Crystal record: KAcSn2Se4 (I4/mmm)

KAcSn2Se4 was derived from NaAcPb2S4 (I4/mmm) by replacing S by Se, then replacing Na by K, then replacing Pb by Sn.

Our DFT code relaxed the cell in HSE06, with our DFT code's soft PAW datasets, plane waves to 590 eV, Gaussian smearing of 0.02 eV. A copy was also relaxed with r2SCAN (our DFT code) and the machine-learned potential PET-MAD-S 1.6.

Computing times, on virtual CPUs of a shared AMD EPYC server
Method | k-points | One run
HSE06 (our DFT code) | 6×6×6 | 1.9 min on 12 CPUs
HSE06 (VASP) | 3×3×3 | not given
r2SCAN (our DFT code) | 6×6×6 | 1.8 min on 1 CPU
mBJ (VASP) | 6×6×6 | not given
TASK (VASP) | 6×6×6 | not given
PET-MAD-S 1.6 | n/a | under 1 s on 1 CPU
One run is the wall time to compute the 8-atom cell from scratch, at fixed geometry with those k-points, plus any analysis of its bands, orbitals and charges, which differs between methods. Semilocal runs correct the energies, forces and stresses of HSE06 (VASP) for a coarse k-mesh, and a single run's time leaves them out.

A machine-learned potential finds that this structure, once disturbed, distorts and gains at least 26 meV per atom. Spin-orbit coupling is left out of the properties listed below, though the crystal holds Ac.

{"space_group": "I4/mmm (No. 139)", "abc_angstrom": [6.216, 6.216, 12.496], "angles": [90, 90, 90], "sites": [["K", "2a", 0, 0, 0], ["Se", "4c", 0, 0.5, 0], ["Se", "4e", 0, 0, 0.2553], ["Sn", "4d", 0, 0.5, 0.25], ["Ac", "2b", 0, 0, 0.5]]}

At 0 K, PBEsol in our DFT code finds it unstable, with imaginary vibration at the zone centre (down to 82i cm⁻¹).

Property | Method and value
Band gap (eV) | HSE06 gives 0.60, r2SCAN gives 0.42
Formation energy (eV/atom) | HSE06 gives −1.153, r2SCAN gives −1.204, PET-MAD-S 1.6 gives −1.175
Volume per atom (Å³) | HSE06 gives 30.17, r2SCAN gives 30.25, PET-MAD-S 1.6 gives 30.23
Harmonic-mean electron mass (m_e) | r2SCAN gives 0.117
Harmonic-mean hole mass (m_e) | r2SCAN gives 0.08

In HSE06 the gap is direct. PBEsol in our DFT code disagrees on the band gap, giving 0.14 eV. TASK in the program VASP disagrees on the band gap, giving 0.85 eV.